Relaxed structures: C10H6N4O4

Hydrostatic pressure was applied to C10H6N4O4. The atoms and the lattice relaxed at each pressure.

C10H6N4O4 (Fmmm), relaxed in rVV10 (our DFT code):
{"group": "Fmmm", "cell": {"a": 5.908, "b": 9.002, "c": 17.263}, "sites": [["C", "8h", 0, 0.1566, 0], ["C", "16m", 0, 0.0788, 0.07], ["C", "16m", 0, 0.1612, 0.1437], ["H", "8h", 0, 0.2224, 0.5], ["H", "16m", 0, 0.1253, 0.2646], ["N", "16m", 0, 0.0769, 0.2087], ["O", "16m", 0, 0.1989, 0.3524]]}

C10H6N4O4 (Fmmm), relaxed in LDA (VASP):
{"group": "Fmmm", "cell": {"a": 5.68, "b": 8.853, "c": 16.85}, "sites": [["C", "8h", 0, 0.1584, 0], ["C", "16m", 0, 0.0794, 0.071], ["C", "16m", 0, 0.1604, 0.1459], ["H", "8h", 0, 0.2178, 0.5], ["H", "16m", 0, 0.1295, 0.2713], ["N", "16m", 0, 0.0764, 0.2116], ["O", "16m", 0, 0.1971, 0.3505]]}

C10H6N4O4 (Fmmm), relaxed in vdW-DF3-opt1 (Quantum ESPRESSO):
{"group": "Fmmm", "cell": {"a": 5.803, "b": 8.893, "c": 17.107}, "sites": [["C", "8h", 0, 0.1585, 0], ["C", "16m", 0, 0.0795, 0.0704], ["C", "16m", 0, 0.1619, 0.1446], ["H", "8h", 0, 0.2181, 0.5], ["H", "16m", 0, 0.1276, 0.2678], ["N", "16m", 0, 0.0773, 0.2099], ["O", "16m", 0, 0.1962, 0.3518]]}

C10H6N4O4 (Fmmm), relaxed in r2SCAN+D3(BJ)-ATM (our DFT code):
{"group": "Fmmm", "cell": {"a": 5.944, "b": 8.961, "c": 17.12}, "sites": [["C", "8h", 0, 0.1565, 0], ["C", "16m", 0, 0.0786, 0.0701], ["C", "16m", 0, 0.1607, 0.1441], ["H", "8h", 0, 0.2228, 0.5], ["H", "16m", 0, 0.1252, 0.2647], ["N", "16m", 0, 0.0765, 0.2089], ["O", "16m", 0, 0.2004, 0.352]]}

C10H6N4O4 (Fmmm), relaxed in HSE06+D3(BJ) (our DFT code):
{"group": "Fmmm", "cell": {"a": 6.085, "b": 8.992, "c": 17.034}, "sites": [["C", "8h", 0, 0.1556, 0], ["C", "16m", 0, 0.078, 0.0702], ["C", "16m", 0, 0.1595, 0.1447], ["H", "8h", 0, 0.2242, 0.5], ["H", "16m", 0, 0.1246, 0.2651], ["N", "16m", 0, 0.0758, 0.2093], ["O", "16m", 0, 0.2027, 0.3517]]}

C10H6N4O4 (Fmmm), at 0.5 GPa, relaxed in r2SCAN+D3(BJ) (our DFT code):
{"group": "Fmmm", "cell": {"a": 5.805, "b": 8.869, "c": 17.112}, "sites": [["C", "8h", 0, 0.1582, 0], ["C", "16m", 0, 0.0794, 0.07], ["C", "16m", 0, 0.1621, 0.144], ["H", "8h", 0, 0.2199, 0.5], ["H", "16m", 0, 0.1258, 0.2649], ["N", "16m", 0, 0.0772, 0.2088], ["O", "16m", 0, 0.1975, 0.3521]]}

C10H6N4O4 (Fmmm), at 0.5 GPa, relaxed in rVV10 (our DFT code):
{"group": "Fmmm", "cell": {"a": 5.814, "b": 8.941, "c": 17.254}, "sites": [["C", "8h", 0, 0.1577, 0], ["C", "16m", 0, 0.0793, 0.0699], ["C", "16m", 0, 0.1621, 0.1437], ["H", "8h", 0, 0.2206, 0.5], ["H", "16m", 0, 0.1257, 0.2648], ["N", "16m", 0, 0.0774, 0.2086], ["O", "16m", 0, 0.197, 0.3525]]}

C10H6N4O4 (Fmmm), at 0.5 GPa, relaxed in vdW-DF3-opt1 (Quantum ESPRESSO):
{"group": "Fmmm", "cell": {"a": 5.723, "b": 8.818, "c": 17.108}, "sites": [["C", "8h", 0, 0.1598, 0], ["C", "16m", 0, 0.0802, 0.0703], ["C", "16m", 0, 0.1631, 0.1445], ["H", "8h", 0, 0.2157, 0.5], ["H", "16m", 0, 0.1279, 0.2679], ["N", "16m", 0, 0.0779, 0.2097], ["O", "16m", 0, 0.1938, 0.3519]]}

C10H6N4O4 (Fmmm), at 0.5 GPa, relaxed in r2SCAN+D3(BJ)-ATM (our DFT code):
{"group": "Fmmm", "cell": {"a": 5.84, "b": 8.884, "c": 17.117}, "sites": [["C", "8h", 0, 0.1579, 0], ["C", "16m", 0, 0.0792, 0.07], ["C", "16m", 0, 0.1618, 0.144], ["H", "8h", 0, 0.2204, 0.5], ["H", "16m", 0, 0.1257, 0.2648], ["N", "16m", 0, 0.0771, 0.2088], ["O", "16m", 0, 0.1979, 0.3521]]}

C10H6N4O4 (Fmmm), at 0.5 GPa, relaxed in HSE06+D3(BJ) (our DFT code):
{"group": "Fmmm", "cell": {"a": 5.954, "b": 8.911, "c": 17.037}, "sites": [["C", "8h", 0, 0.157, 0], ["C", "16m", 0, 0.0786, 0.0701], ["C", "16m", 0, 0.1608, 0.1445], ["H", "8h", 0, 0.2217, 0.5], ["H", "16m", 0, 0.1251, 0.2651], ["N", "16m", 0, 0.0764, 0.209], ["O", "16m", 0, 0.2001, 0.3518]]}

C10H6N4O4 (Fmmm), at 0.5 GPa, relaxed in LDA (CP2K):
{"group": "Fmmm", "cell": {"a": 5.652, "b": 8.792, "c": 16.819}, "sites": [["C", "8h", 0, 0.1593, 0], ["C", "16m", 0, 0.0799, 0.071], ["C", "16m", 0, 0.1615, 0.1458], ["H", "8h", 0, 0.2165, 0.5], ["H", "16m", 0, 0.1301, 0.2721], ["N", "16m", 0, 0.0772, 0.2118], ["O", "16m", 0, 0.1952, 0.3509]]}

C10H6N4O4 (Fmmm), at 1 GPa, relaxed in r2SCAN+D3(BJ) (our DFT code):
{"group": "Fmmm", "cell": {"a": 5.728, "b": 8.797, "c": 17.11}, "sites": [["C", "8h", 0, 0.1595, 0], ["C", "16m", 0, 0.08, 0.07], ["C", "16m", 0, 0.1632, 0.1439], ["H", "8h", 0, 0.2177, 0.5], ["H", "16m", 0, 0.1262, 0.265], ["N", "16m", 0, 0.0778, 0.2087], ["O", "16m", 0, 0.1951, 0.3523]]}

C10H6N4O4 (Fmmm), at 1 GPa, relaxed in rVV10 (our DFT code):
{"group": "Fmmm", "cell": {"a": 5.74, "b": 8.872, "c": 17.251}, "sites": [["C", "8h", 0, 0.159, 0], ["C", "16m", 0, 0.0798, 0.0699], ["C", "16m", 0, 0.1631, 0.1435], ["H", "8h", 0, 0.2184, 0.5], ["H", "16m", 0, 0.126, 0.2649], ["N", "16m", 0, 0.0779, 0.2085], ["O", "16m", 0, 0.1948, 0.3526]]}

C10H6N4O4 (Fmmm), at 1 GPa, relaxed in vdW-DF3-opt1 (Quantum ESPRESSO):
{"group": "Fmmm", "cell": {"a": 5.656, "b": 8.741, "c": 17.11}, "sites": [["C", "8h", 0, 0.1613, 0], ["C", "16m", 0, 0.0808, 0.0702], ["C", "16m", 0, 0.1643, 0.1443], ["H", "8h", 0, 0.2132, 0.5], ["H", "16m", 0, 0.1282, 0.268], ["N", "16m", 0, 0.0785, 0.2096], ["O", "16m", 0, 0.1912, 0.3521]]}

C10H6N4O4 (Fmmm), at 1 GPa, relaxed in r2SCAN+D3(BJ)-ATM (our DFT code):
{"group": "Fmmm", "cell": {"a": 5.76, "b": 8.812, "c": 17.114}, "sites": [["C", "8h", 0, 0.1592, 0], ["C", "16m", 0, 0.0798, 0.07], ["C", "16m", 0, 0.163, 0.1439], ["H", "8h", 0, 0.2181, 0.5], ["H", "16m", 0, 0.1261, 0.2649], ["N", "16m", 0, 0.0777, 0.2087], ["O", "16m", 0, 0.1956, 0.3523]]}

C10H6N4O4 (Fmmm), at 1 GPa, relaxed in HSE06+D3(BJ) (our DFT code):
{"group": "Fmmm", "cell": {"a": 5.851, "b": 8.845, "c": 17.033}, "sites": [["C", "8h", 0, 0.1582, 0], ["C", "16m", 0, 0.0792, 0.07], ["C", "16m", 0, 0.1618, 0.1444], ["H", "8h", 0, 0.2197, 0.5], ["H", "16m", 0, 0.1255, 0.2651], ["N", "16m", 0, 0.0769, 0.2089], ["O", "16m", 0, 0.198, 0.352]]}

C10H6N4O4 (Fmmm), at 1 GPa, relaxed in LDA (CP2K):
{"group": "Fmmm", "cell": {"a": 5.582, "b": 8.737, "c": 16.821}, "sites": [["C", "8h", 0, 0.1604, 0], ["C", "16m", 0, 0.0803, 0.0709], ["C", "16m", 0, 0.1623, 0.1457], ["H", "8h", 0, 0.2146, 0.5], ["H", "16m", 0, 0.1302, 0.2722], ["N", "16m", 0, 0.0777, 0.2117], ["O", "16m", 0, 0.1934, 0.351]]}

C10H6N4O4 (Fmmm), at 1.5 GPa, relaxed in r2SCAN+D3(BJ) (our DFT code):
{"group": "Fmmm", "cell": {"a": 5.669, "b": 8.721, "c": 17.112}, "sites": [["C", "8h", 0, 0.1609, 0], ["C", "16m", 0, 0.0806, 0.0699], ["C", "16m", 0, 0.1644, 0.1438], ["H", "8h", 0, 0.2152, 0.5], ["H", "16m", 0, 0.1266, 0.2651], ["N", "16m", 0, 0.0784, 0.2085], ["O", "16m", 0, 0.1926, 0.3525]]}

C10H6N4O4 (Fmmm), at 1.5 GPa, relaxed in rVV10 (our DFT code):
{"group": "Fmmm", "cell": {"a": 5.684, "b": 8.792, "c": 17.258}, "sites": [["C", "8h", 0, 0.1604, 0], ["C", "16m", 0, 0.0805, 0.0698], ["C", "16m", 0, 0.1644, 0.1434], ["H", "8h", 0, 0.2158, 0.5], ["H", "16m", 0, 0.1264, 0.2648], ["N", "16m", 0, 0.0786, 0.2083], ["O", "16m", 0, 0.1922, 0.3528]]}

C10H6N4O4 (Fmmm), at 1.5 GPa, relaxed in LDA (VASP):
{"group": "Fmmm", "cell": {"a": 5.48, "b": 8.693, "c": 16.863}, "sites": [["C", "8h", 0, 0.1614, 0], ["C", "16m", 0, 0.0808, 0.0707], ["C", "16m", 0, 0.1629, 0.1455], ["H", "8h", 0, 0.2125, 0.5], ["H", "16m", 0, 0.1297, 0.2713], ["N", "16m", 0, 0.0777, 0.2111], ["O", "16m", 0, 0.1919, 0.351]]}

C10H6N4O4 (Fmmm), at 1.5 GPa, relaxed in vdW-DF3-opt1 (Quantum ESPRESSO):
{"group": "Fmmm", "cell": {"a": 5.599, "b": 8.678, "c": 17.109}, "sites": [["C", "8h", 0, 0.1625, 0], ["C", "16m", 0, 0.0814, 0.0702], ["C", "16m", 0, 0.1653, 0.1442], ["H", "8h", 0, 0.2112, 0.5], ["H", "16m", 0, 0.1284, 0.2681], ["N", "16m", 0, 0.079, 0.2095], ["O", "16m", 0, 0.1891, 0.3523]]}

C10H6N4O4 (Fmmm), at 1.5 GPa, relaxed in r2SCAN+D3(BJ)-ATM (our DFT code):
{"group": "Fmmm", "cell": {"a": 5.694, "b": 8.746, "c": 17.112}, "sites": [["C", "8h", 0, 0.1604, 0], ["C", "16m", 0, 0.0804, 0.0699], ["C", "16m", 0, 0.164, 0.1438], ["H", "8h", 0, 0.216, 0.5], ["H", "16m", 0, 0.1264, 0.265], ["N", "16m", 0, 0.0782, 0.2086], ["O", "16m", 0, 0.1934, 0.3524]]}

C10H6N4O4 (Fmmm), at 1.5 GPa, relaxed in HSE06+D3(BJ) (our DFT code):
{"group": "Fmmm", "cell": {"a": 5.766, "b": 8.788, "c": 17.029}, "sites": [["C", "8h", 0, 0.1593, 0], ["C", "16m", 0, 0.0797, 0.07], ["C", "16m", 0, 0.1627, 0.1443], ["H", "8h", 0, 0.2178, 0.5], ["H", "16m", 0, 0.1258, 0.2652], ["N", "16m", 0, 0.0774, 0.2088], ["O", "16m", 0, 0.1962, 0.3521]]}
